Relaxed structures: Hg3Cd3SSe5

In Hg3Cd3SSe5, every Cd atom was replaced by Mg or Zn. Each began in the structure of Hg3Cd3SSe5, and the atoms and the lattice relaxed within its symmetry.

Hg3Cd3SSe5 (P3m1), relaxed in PBEsol (VASP):
{"group": "P3m1", "cell": {"a": 4.295, "c": 21.076}, "sites": [["Cd", "1b", "1/3", "2/3", 0.3328], ["Cd", "1b", "1/3", "2/3", 0.998], ["Cd", "1c", "2/3", "1/3", 0.1655], ["Hg", "1b", "1/3", "2/3", 0.6726], ["Hg", "1c", "2/3", "1/3", 0.5023], ["Hg", "1c", "2/3", "1/3", 0.8293], ["S", "1b", "1/3", "2/3", 0.7937], ["Se", "1b", "1/3", "2/3", 0.1235], ["Se", "1b", "1/3", "2/3", 0.4585], ["Se", "1c", "2/3", "1/3", 0.291], ["Se", "1c", "2/3", "1/3", 0.6283], ["Se", "1c", "2/3", "1/3", 0.956]]}

Hg3Cd3SSe5 (P3m1), relaxed in HSE06 (VASP):
{"group": "P3m1", "cell": {"a": 4.331, "c": 21.184}, "sites": [["Cd", "1b", "1/3", "2/3", 0.3334], ["Cd", "1b", "1/3", "2/3", 0.9974], ["Cd", "1c", "2/3", "1/3", 0.1655], ["Hg", "1b", "1/3", "2/3", 0.6715], ["Hg", "1c", "2/3", "1/3", 0.5026], ["Hg", "1c", "2/3", "1/3", 0.829], ["S", "1b", "1/3", "2/3", 0.7937], ["Se", "1b", "1/3", "2/3", 0.1233], ["Se", "1b", "1/3", "2/3", 0.4592], ["Se", "1c", "2/3", "1/3", 0.2912], ["Se", "1c", "2/3", "1/3", 0.629], ["Se", "1c", "2/3", "1/3", 0.9559]]}

Hg3Cd3SSe5 (P3m1), relaxed in vdW-DF-cx (SIESTA):
{"group": "P3m1", "cell": {"a": 4.344, "c": 21.316}, "sites": [["Cd", "1b", "1/3", "2/3", 0.332], ["Cd", "1b", "1/3", "2/3", 0.9984], ["Cd", "1c", "2/3", "1/3", 0.1653], ["Hg", "1b", "1/3", "2/3", 0.6738], ["Hg", "1c", "2/3", "1/3", 0.5019], ["Hg", "1c", "2/3", "1/3", 0.8294], ["S", "1b", "1/3", "2/3", 0.7945], ["Se", "1b", "1/3", "2/3", 0.1235], ["Se", "1b", "1/3", "2/3", 0.4577], ["Se", "1c", "2/3", "1/3", 0.2905], ["Se", "1c", "2/3", "1/3", 0.6284], ["Se", "1c", "2/3", "1/3", 0.9563]]}

Hg3Mg3SSe5 (P3m1), relaxed in r2SCAN (VASP):
{"group": "P3m1", "cell": {"a": 4.269, "c": 20.794}, "sites": [["Hg", "1b", "1/3", "2/3", 0.6731], ["Hg", "1c", "2/3", "1/3", 0.4977], ["Hg", "1c", "2/3", "1/3", 0.8357], ["Mg", "1b", "1/3", "2/3", 0.0021], ["Mg", "1b", "1/3", "2/3", 0.3258], ["Mg", "1c", "2/3", "1/3", 0.1643], ["S", "1b", "1/3", "2/3", 0.797], ["Se", "1b", "1/3", "2/3", 0.1261], ["Se", "1b", "1/3", "2/3", 0.4502], ["Se", "1c", "2/3", "1/3", 0.2882], ["Se", "1c", "2/3", "1/3", 0.6261], ["Se", "1c", "2/3", "1/3", 0.9654]]}

Hg3Mg3SSe5 (P3m1), relaxed in HSE06 (VASP):
{"group": "P3m1", "cell": {"a": 4.27, "c": 20.76}, "sites": [["Hg", "1b", "1/3", "2/3", 0.6725], ["Hg", "1c", "2/3", "1/3", 0.4977], ["Hg", "1c", "2/3", "1/3", 0.8353], ["Mg", "1b", "1/3", "2/3", 0.0019], ["Mg", "1b", "1/3", "2/3", 0.3264], ["Mg", "1c", "2/3", "1/3", 0.1644], ["S", "1b", "1/3", "2/3", 0.7968], ["Se", "1b", "1/3", "2/3", 0.1261], ["Se", "1b", "1/3", "2/3", 0.4511], ["Se", "1c", "2/3", "1/3", 0.2885], ["Se", "1c", "2/3", "1/3", 0.6265], ["Se", "1c", "2/3", "1/3", 0.9647]]}

Hg3Mg3SSe5 (P3m1), relaxed in vdW-DF-cx (SIESTA):
{"group": "P3m1", "cell": {"a": 4.31, "c": 20.931}, "sites": [["Hg", "1b", "1/3", "2/3", 0.6742], ["Hg", "1c", "2/3", "1/3", 0.4984], ["Hg", "1c", "2/3", "1/3", 0.8342], ["Mg", "1b", "1/3", "2/3", 0.0005], ["Mg", "1b", "1/3", "2/3", 0.3267], ["Mg", "1c", "2/3", "1/3", 0.1639], ["S", "1b", "1/3", "2/3", 0.7974], ["Se", "1b", "1/3", "2/3", 0.1253], ["Se", "1b", "1/3", "2/3", 0.4519], ["Se", "1c", "2/3", "1/3", 0.2885], ["Se", "1c", "2/3", "1/3", 0.6272], ["Se", "1c", "2/3", "1/3", 0.9636]]}

Hg3Zn3SSe5 (P3m1), relaxed in PBEsol (VASP):
{"group": "P3m1", "cell": {"a": 4.114, "c": 20.513}, "sites": [["Hg", "1b", "1/3", "2/3", 0.6757], ["Hg", "1c", "2/3", "1/3", 0.4939], ["Hg", "1c", "2/3", "1/3", 0.843], ["S", "1b", "1/3", "2/3", 0.7981], ["Se", "1b", "1/3", "2/3", 0.1282], ["Se", "1b", "1/3", "2/3", 0.4401], ["Se", "1c", "2/3", "1/3", 0.2846], ["Se", "1c", "2/3", "1/3", 0.6214], ["Se", "1c", "2/3", "1/3", 0.972], ["Zn", "1b", "1/3", "2/3", 0.0086], ["Zn", "1b", "1/3", "2/3", 0.3209], ["Zn", "1c", "2/3", "1/3", 0.1652]]}

Hg3Zn3SSe5 (P3m1), relaxed in HSE06 (VASP):
{"group": "P3m1", "cell": {"a": 4.161, "c": 20.558}, "sites": [["Hg", "1b", "1/3", "2/3", 0.6738], ["Hg", "1c", "2/3", "1/3", 0.4939], ["Hg", "1c", "2/3", "1/3", 0.8412], ["S", "1b", "1/3", "2/3", 0.798], ["Se", "1b", "1/3", "2/3", 0.128], ["Se", "1b", "1/3", "2/3", 0.4422], ["Se", "1c", "2/3", "1/3", 0.2855], ["Se", "1c", "2/3", "1/3", 0.6224], ["Se", "1c", "2/3", "1/3", 0.9709], ["Zn", "1b", "1/3", "2/3", 0.0077], ["Zn", "1b", "1/3", "2/3", 0.3225], ["Zn", "1c", "2/3", "1/3", 0.1655]]}

Hg3Zn3SSe5 (P3m1), relaxed in vdW-DF-cx (SIESTA):
{"group": "P3m1", "cell": {"a": 4.168, "c": 20.843}, "sites": [["Hg", "1b", "1/3", "2/3", 0.6768], ["Hg", "1c", "2/3", "1/3", 0.4938], ["Hg", "1c", "2/3", "1/3", 0.8428], ["S", "1b", "1/3", "2/3", 0.7988], ["Se", "1b", "1/3", "2/3", 0.1281], ["Se", "1b", "1/3", "2/3", 0.44], ["Se", "1c", "2/3", "1/3", 0.2842], ["Se", "1c", "2/3", "1/3", 0.6217], ["Se", "1c", "2/3", "1/3", 0.9716], ["Zn", "1b", "1/3", "2/3", 0.0088], ["Zn", "1b", "1/3", "2/3", 0.3203], ["Zn", "1c", "2/3", "1/3", 0.1648]]}

Hg3Zn3SSe5 (P3m1), held on the lattice of Hg3Cd3SSe5, relaxed in PBEsol (VASP):
{"group": "P3m1", "cell": {"a": 4.295, "c": 21.076}, "sites": [["Hg", "1b", "1/3", "2/3", 0.6736], ["Hg", "1c", "2/3", "1/3", 0.493], ["Hg", "1c", "2/3", "1/3", 0.8406], ["S", "1b", "1/3", "2/3", 0.7974], ["Se", "1b", "1/3", "2/3", 0.1284], ["Se", "1b", "1/3", "2/3", 0.4427], ["Se", "1c", "2/3", "1/3", 0.2858], ["Se", "1c", "2/3", "1/3", 0.6225], ["Se", "1c", "2/3", "1/3", 0.9711], ["Zn", "1b", "1/3", "2/3", 0.0084], ["Zn", "1b", "1/3", "2/3", 0.3226], ["Zn", "1c", "2/3", "1/3", 0.1658]]}

Hg3Zn3SSe5 (P3m1), held on the lattice of Hg3Cd3SSe5, relaxed in r2SCAN (VASP):
{"group": "P3m1", "cell": {"a": 4.331, "c": 21.222}, "sites": [["Hg", "1b", "1/3", "2/3", 0.6734], ["Hg", "1c", "2/3", "1/3", 0.4924], ["Hg", "1c", "2/3", "1/3", 0.8413], ["S", "1b", "1/3", "2/3", 0.7974], ["Se", "1b", "1/3", "2/3", 0.1287], ["Se", "1b", "1/3", "2/3", 0.4416], ["Se", "1c", "2/3", "1/3", 0.2854], ["Se", "1c", "2/3", "1/3", 0.622], ["Se", "1c", "2/3", "1/3", 0.9719], ["Zn", "1b", "1/3", "2/3", 0.0092], ["Zn", "1b", "1/3", "2/3", 0.3222], ["Zn", "1c", "2/3", "1/3", 0.1661]]}

Hg3Zn3SSe5 (P3m1), held on the lattice of Hg3Cd3SSe5, relaxed in HSE06 (VASP):
{"group": "P3m1", "cell": {"a": 4.331, "c": 21.184}, "sites": [["Hg", "1b", "1/3", "2/3", 0.6719], ["Hg", "1c", "2/3", "1/3", 0.4933], ["Hg", "1c", "2/3", "1/3", 0.8393], ["S", "1b", "1/3", "2/3", 0.7973], ["Se", "1b", "1/3", "2/3", 0.1282], ["Se", "1b", "1/3", "2/3", 0.4441], ["Se", "1c", "2/3", "1/3", 0.2864], ["Se", "1c", "2/3", "1/3", 0.6232], ["Se", "1c", "2/3", "1/3", 0.9701], ["Zn", "1b", "1/3", "2/3", 0.0076], ["Zn", "1b", "1/3", "2/3", 0.3241], ["Zn", "1c", "2/3", "1/3", 0.1662]]}

Hg3Zn3SSe5 (P3m1), held on the lattice of Hg3Cd3SSe5, relaxed in vdW-DF-cx (SIESTA):
{"group": "P3m1", "cell": {"a": 4.344, "c": 21.318}, "sites": [["Hg", "1b", "1/3", "2/3", 0.6746], ["Hg", "1c", "2/3", "1/3", 0.4932], ["Hg", "1c", "2/3", "1/3", 0.8401], ["S", "1b", "1/3", "2/3", 0.798], ["Se", "1b", "1/3", "2/3", 0.1283], ["Se", "1b", "1/3", "2/3", 0.4432], ["Se", "1c", "2/3", "1/3", 0.2858], ["Se", "1c", "2/3", "1/3", 0.6229], ["Se", "1c", "2/3", "1/3", 0.9702], ["Zn", "1b", "1/3", "2/3", 0.008], ["Zn", "1b", "1/3", "2/3", 0.3222], ["Zn", "1c", "2/3", "1/3", 0.1654]]}
